Relaxed structures: MoP2

Biaxial strain was applied to MoP2 in the (001) plane. Positive strain is tensile. The atoms and the rest of the lattice relaxed, so that the only stress is the imposed one.

MoP2 (Cmc21), relaxed in SG4 (VASP):
{"group": "Cmc2_1", "cell": {"a": 3.114, "b": 11.127, "c": 4.931}, "sites": [["Mo", "4a", 0, 0.0931, 0.4979], ["P", "4a", 0, 0.2959, 0.6985], ["P", "4a", 0, 0.4295, 0.3815]]}

MoP2 (Cmc21), -0.8% biaxial strain in the (001) plane, relaxed in r2SCAN (our DFT code):
{"group": "Cmc2_1", "cell": {"a": 3.137, "b": 11.106, "c": 5.029}, "sites": [["Mo", "4a", 0, 0.0934, 0.5005], ["P", "4a", 0, 0.2996, 0.6968], ["P", "4a", 0, 0.4307, 0.3805]]}

MoP2 (Cmc21), -0.8% biaxial strain in the (001) plane, relaxed in PBEsol (our DFT code):
{"group": "Cmc2_1", "cell": {"a": 3.099, "b": 11.051, "c": 4.984}, "sites": [["Mo", "4a", 0, 0.0932, 0.4992], ["P", "4a", 0, 0.2969, 0.6983], ["P", "4a", 0, 0.4297, 0.3803]]}

MoP2 (Cmc21), -0.8% biaxial strain in the (001) plane, relaxed in SG4 (VASP):
{"group": "Cmc2_1", "cell": {"a": 3.089, "b": 11.039, "c": 4.963}, "sites": [["Mo", "4a", 0, 0.093, 0.4984], ["P", "4a", 0, 0.2961, 0.6985], ["P", "4a", 0, 0.4291, 0.3809]]}

MoP2 (Cmc21), -0.8% biaxial strain in the (001) plane, relaxed in HSE06 (our DFT code):
{"group": "Cmc2_1", "cell": {"a": 3.105, "b": 11.036, "c": 4.987}, "sites": [["Mo", "4a", 0, 0.0933, 0.4999], ["P", "4a", 0, 0.2985, 0.6976], ["P", "4a", 0, 0.4304, 0.3803]]}

MoP2 (Cmc21), +0.8% biaxial strain in the (001) plane, relaxed in r2SCAN (our DFT code):
{"group": "Cmc2_1", "cell": {"a": 3.188, "b": 11.286, "c": 4.975}, "sites": [["Mo", "4a", 0, 0.0933, 0.4997], ["P", "4a", 0, 0.2996, 0.6969], ["P", "4a", 0, 0.4314, 0.3812]]}

MoP2 (Cmc21), +0.8% biaxial strain in the (001) plane, relaxed in PBEsol (our DFT code):
{"group": "Cmc2_1", "cell": {"a": 3.149, "b": 11.229, "c": 4.924}, "sites": [["Mo", "4a", 0, 0.0932, 0.4981], ["P", "4a", 0, 0.2967, 0.6983], ["P", "4a", 0, 0.4305, 0.3813]]}

MoP2 (Cmc21), +0.8% biaxial strain in the (001) plane, relaxed in SG4 (VASP):
{"group": "Cmc2_1", "cell": {"a": 3.139, "b": 11.217, "c": 4.901}, "sites": [["Mo", "4a", 0, 0.0931, 0.4973], ["P", "4a", 0, 0.2958, 0.6985], ["P", "4a", 0, 0.4299, 0.382]]}

MoP2 (Cmc21), +0.8% biaxial strain in the (001) plane, relaxed in HSE06 (our DFT code):
{"group": "Cmc2_1", "cell": {"a": 3.155, "b": 11.214, "c": 4.936}, "sites": [["Mo", "4a", 0, 0.0932, 0.4991], ["P", "4a", 0, 0.2985, 0.6976], ["P", "4a", 0, 0.4313, 0.3811]]}

MoP2 (Cmc21), +1.6% biaxial strain in the (001) plane, relaxed in r2SCAN (our DFT code):
{"group": "Cmc2_1", "cell": {"a": 3.213, "b": 11.375, "c": 4.95}, "sites": [["Mo", "4a", 0, 0.0932, 0.4993], ["P", "4a", 0, 0.2997, 0.697], ["P", "4a", 0, 0.4317, 0.3815]]}

MoP2 (Cmc21), +1.6% biaxial strain in the (001) plane, relaxed in PBEsol (our DFT code):
{"group": "Cmc2_1", "cell": {"a": 3.174, "b": 11.318, "c": 4.896}, "sites": [["Mo", "4a", 0, 0.0932, 0.4977], ["P", "4a", 0, 0.2967, 0.6984], ["P", "4a", 0, 0.4308, 0.3817]]}

MoP2 (Cmc21), +1.6% biaxial strain in the (001) plane, relaxed in SG4 (VASP):
{"group": "Cmc2_1", "cell": {"a": 3.164, "b": 11.306, "c": 4.873}, "sites": [["Mo", "4a", 0, 0.0931, 0.4968], ["P", "4a", 0, 0.2957, 0.6985], ["P", "4a", 0, 0.4302, 0.3825]]}

MoP2 (Cmc21), +1.6% biaxial strain in the (001) plane, relaxed in HSE06 (our DFT code):
{"group": "Cmc2_1", "cell": {"a": 3.18, "b": 11.303, "c": 4.912}, "sites": [["Mo", "4a", 0, 0.0932, 0.4988], ["P", "4a", 0, 0.2987, 0.6976], ["P", "4a", 0, 0.4316, 0.3814]]}

MoP2 (Cmc21), +1.6% biaxial strain in the (001) plane, other dimensions held, relaxed in r2SCAN (our DFT code):
{"group": "Cmc2_1", "cell": {"a": 3.213, "b": 11.375, "c": 5.002}, "sites": [["Mo", "4a", 0, 0.0933, 0.4999], ["P", "4a", 0, 0.3005, 0.6967], ["P", "4a", 0, 0.4319, 0.3812]]}

MoP2 (Cmc21), +1.6% biaxial strain in the (001) plane, other dimensions held, relaxed in PBEsol (our DFT code):
{"group": "Cmc2_1", "cell": {"a": 3.174, "b": 11.318, "c": 4.953}, "sites": [["Mo", "4a", 0, 0.0933, 0.4986], ["P", "4a", 0, 0.2976, 0.698], ["P", "4a", 0, 0.4311, 0.3812]]}

MoP2 (Cmc21), +1.6% biaxial strain in the (001) plane, other dimensions held, relaxed in SG4 (VASP):
{"group": "Cmc2_1", "cell": {"a": 3.164, "b": 11.306, "c": 4.931}, "sites": [["Mo", "4a", 0, 0.0931, 0.4978], ["P", "4a", 0, 0.2967, 0.6981], ["P", "4a", 0, 0.4305, 0.3819]]}

MoP2 (Cmc21), +1.6% biaxial strain in the (001) plane, other dimensions held, relaxed in HSE06 (our DFT code):
{"group": "Cmc2_1", "cell": {"a": 3.18, "b": 11.303, "c": 4.961}, "sites": [["Mo", "4a", 0, 0.0932, 0.4994], ["P", "4a", 0, 0.2994, 0.6973], ["P", "4a", 0, 0.4319, 0.3811]]}
